Relaxed structures: H4NF

Films of H4NF with (10-10) faces were cut to different thicknesses. Each has the bulk's composition, and bare surfaces. The in-plane lattice was held at the bulk's, and all atoms relaxed.

H4NF (P63mc), relaxed in r2SCAN (our DFT code):
{"group": "P6_3mc", "cell": {"a": 4.431, "c": 7.156}, "sites": [["F", "2b", "1/3", "2/3", 0.9972], ["H", "2b", "1/3", "2/3", 0.2293], ["H", "6c", 0.0775, 0.5387, 0.423], ["N", "2b", "1/3", "2/3", 0.3748]]}

H4NF (P63mc), relaxed in r2SCAN+D3(BJ) (our DFT code):
{"group": "P6_3mc", "cell": {"a": 4.418, "c": 7.126}, "sites": [["F", "2b", "1/3", "2/3", 0.997], ["H", "2b", "1/3", "2/3", 0.2288], ["H", "6c", 0.0767, 0.5384, 0.4232], ["N", "2b", "1/3", "2/3", 0.3749]]}

The (10-10) surface of H4NF (P63mc), 3.8 Å film, relaxed in r2SCAN (our DFT code):
12
Lattice="4.4312 0 0 0 7.1562 0 0 0 16.2514" pbc="T T F"
H 2.216 4.294 6.479
N 2.216 4.494 7.471
H 2.216 5.543 7.608
F 2.216 7.068 7.828
H 1.343 4.077 7.892
H 3.089 4.077 7.892
H 0.873 0.499 8.359
H 3.558 0.499 8.359
F 0 3.49 8.423
H 0 1.965 8.644
N 0 0.916 8.78
H 0 0.716 9.773

The (10-10) surface of H4NF (P63mc), 3.8 Å film, relaxed in LDA (GPAW):
12
Lattice="4.3167 0 0 0 6.9896 0 0 0 16.2514" pbc="T T F"
H 2.158 4.087 6.551
N 2.158 4.383 7.531
H 2.158 5.461 7.573
F 2.158 6.948 7.674
H 1.269 3.994 8
H 3.048 3.994 8
H 0.89 0.499 8.252
H 3.427 0.499 8.252
F 0 3.453 8.577
N 0 0.888 8.721
H 0 1.966 8.679
H 0 0.592 9.701

The (10-10) surface of H4NF (P63mc), 3.8 Å film, relaxed in r2SCAN+D3(BJ) (our DFT code):
12
Lattice="4.418 0 0 0 7.1235 0 0 0 16.2514" pbc="T T F"
H 2.209 4.236 6.502
N 2.209 4.47 7.487
H 2.209 5.523 7.588
F 2.209 7.055 7.77
H 1.337 4.067 7.923
H 3.081 4.067 7.923
H 0.872 0.505 8.328
H 3.546 0.505 8.328
F 0 3.493 8.481
H 0 1.961 8.664
N 0 0.909 8.764
H 0 0.674 9.749

The (10-10) surface of H4NF (P63mc), 7.5 Å film, relaxed in r2SCAN (our DFT code):
24
Lattice="4.4312 0 0 0 7.1562 0 0 0 20.0112" pbc="T T F"
H 2.216 4.213 6.542
N 2.216 4.52 7.507
H 2.216 5.596 7.539
F 2.216 7.067 7.619
H 1.355 4.148 7.974
H 3.076 4.148 7.974
H 0.86 0.501 8.26
H 3.571 0.501 8.26
N 0 0.87 8.73
H 0 1.904 8.696
F 0 3.612 8.657
H 0 0.562 9.718
H 0 4.14 10.293
N 0 4.448 11.281
H 0 5.482 11.315
F 0 0.033 11.354
H 0.86 4.079 11.752
H 3.571 4.079 11.752
H 1.355 0.569 12.037
H 3.076 0.569 12.037
F 2.216 3.488 12.392
N 2.216 0.942 12.504
H 2.216 2.018 12.473
H 2.216 0.635 13.469

The (10-10) surface of H4NF (P63mc), 7.5 Å film, relaxed in LDA (GPAW):
24
Lattice="4.3167 0 0 0 6.9896 0 0 0 20.0112" pbc="T T F"
H 2.158 4.067 6.554
N 2.158 4.403 7.521
H 2.158 5.503 7.53
F 2.158 6.926 7.596
H 1.282 4.036 8.01
H 3.034 4.036 8.01
H 0.876 0.484 8.251
H 3.44 0.484 8.251
N 0 0.853 8.74
H 0 1.906 8.72
F 0 3.534 8.703
H 0 0.53 9.742
H 0 4.025 10.269
F 0 0.039 11.309
N 0 4.348 11.271
H 0 5.401 11.291
H 0.876 3.979 11.76
H 3.44 3.979 11.76
H 1.282 0.541 12.001
H 3.034 0.541 12.001
F 2.158 3.431 12.415
N 2.158 0.908 12.49
H 2.158 2.008 12.481
H 2.158 0.572 13.457

The (10-10) surface of H4NF (P63mc), 7.5 Å film, relaxed in r2SCAN+D3(BJ) (our DFT code):
24
Lattice="4.418 0 0 0 7.1235 0 0 0 20.0112" pbc="T T F"
H 2.209 4.185 6.539
N 2.209 4.497 7.502
H 2.209 5.572 7.53
F 2.209 7.042 7.611
H 1.349 4.127 7.971
H 3.069 4.127 7.971
H 0.86 0.499 8.265
H 3.558 0.499 8.265
N 0 0.865 8.737
H 0 1.899 8.705
F 0 3.598 8.659
H 0 0.556 9.724
H 0 4.118 10.287
N 0 4.427 11.274
H 0 5.461 11.306
F 0 0.036 11.352
H 0.86 4.06 11.747
H 3.558 4.06 11.747
H 1.349 0.565 12.04
H 3.069 0.565 12.04
F 2.209 3.48 12.4
N 2.209 0.935 12.509
H 2.209 2.011 12.481
H 2.209 0.623 13.473

The (10-10) surface of H4NF (P63mc), 11.3 Å film, relaxed in r2SCAN (our DFT code):
36
Lattice="4.4312 0 0 0 7.1562 0 0 0 23.771" pbc="T T F"
H 2.216 4.206 6.517
N 2.216 4.522 7.479
H 2.216 5.6 7.501
F 2.216 7.063 7.568
H 1.356 4.153 7.949
H 3.075 4.153 7.949
H 0.859 0.501 8.217
H 3.572 0.501 8.217
F 0 3.618 8.645
N 0 0.867 8.69
H 0 1.9 8.663
H 0 0.552 9.678
H 0 4.142 10.259
N 0 4.475 11.24
F 0 0.014 11.281
H 0 5.517 11.252
H 0.852 4.125 11.727
H 3.579 4.125 11.727
H 1.364 0.547 12.044
H 3.068 0.547 12.044
N 2.216 0.897 12.531
H 2.216 1.939 12.519
F 2.216 3.592 12.49
H 2.216 0.564 13.512
H 2.216 4.13 14.093
F 2.216 0.04 15.126
N 2.216 4.445 15.081
H 2.216 5.478 15.108
H 1.357 4.079 15.554
H 3.074 4.079 15.554
H 0.859 0.575 15.822
H 3.572 0.575 15.822
F 0 3.485 16.203
N 0 0.944 16.292
H 0 2.022 16.27
H 0 0.628 17.254

The (10-10) surface of H4NF (P63mc), 11.3 Å film, relaxed in LDA (GPAW):
36
Lattice="4.3167 0 0 0 6.9896 0 0 0 23.771" pbc="T T F"
H 2.158 4.066 6.529
N 2.158 4.401 7.496
H 2.158 5.503 7.508
F 2.158 6.919 7.581
H 1.283 4.035 7.986
H 3.033 4.035 7.986
H 0.875 0.48 8.243
H 3.442 0.48 8.243
N 0 0.849 8.732
H 0 1.901 8.71
F 0 3.539 8.69
H 0 0.526 9.737
H 0 4.032 10.236
N 0 4.374 11.235
H 0 5.435 11.244
F 0 0.024 11.276
H 0.867 4.02 11.736
H 3.45 4.02 11.736
H 1.292 0.525 12.035
H 3.025 0.525 12.035
N 2.158 0.879 12.536
H 2.158 1.94 12.527
F 2.158 3.519 12.495
H 2.158 0.538 13.535
H 2.158 4.021 14.034
N 2.158 4.344 15.039
F 2.158 0.044 15.081
H 2.158 5.396 15.061
H 1.283 3.975 15.528
H 3.033 3.975 15.528
H 0.875 0.54 15.785
H 3.442 0.54 15.785
F 0 3.424 16.19
N 0 0.906 16.275
H 0 2.008 16.263
H 0 0.571 17.242

The (10-10) surface of H4NF (P63mc), 11.3 Å film, relaxed in r2SCAN+D3(BJ) (our DFT code):
36
Lattice="4.418 0 0 0 7.1235 0 0 0 23.771" pbc="T T F"
H 2.209 4.177 6.516
N 2.209 4.498 7.476
H 2.209 5.576 7.494
F 2.209 7.039 7.562
H 1.35 4.133 7.948
H 3.068 4.133 7.948
H 0.858 0.499 8.223
H 3.56 0.499 8.223
F 0 3.605 8.649
N 0 0.863 8.698
H 0 1.896 8.673
H 0 0.547 9.686
H 0 4.121 10.255
N 0 4.454 11.237
H 0 5.495 11.249
F 0 0.018 11.283
H 0.852 4.104 11.724
H 3.566 4.104 11.724
H 1.357 0.542 12.047
H 3.061 0.542 12.047
N 2.209 0.892 12.534
H 2.209 1.934 12.522
F 2.209 3.579 12.488
H 2.209 0.56 13.516
H 2.209 4.108 14.085
F 2.209 0.043 15.122
N 2.209 4.424 15.073
H 2.209 5.458 15.098
H 1.351 4.061 15.548
H 3.068 4.061 15.548
H 0.859 0.571 15.823
H 3.559 0.571 15.823
F 0 3.478 16.209
N 0 0.936 16.295
H 0 2.015 16.277
H 0 0.616 17.255
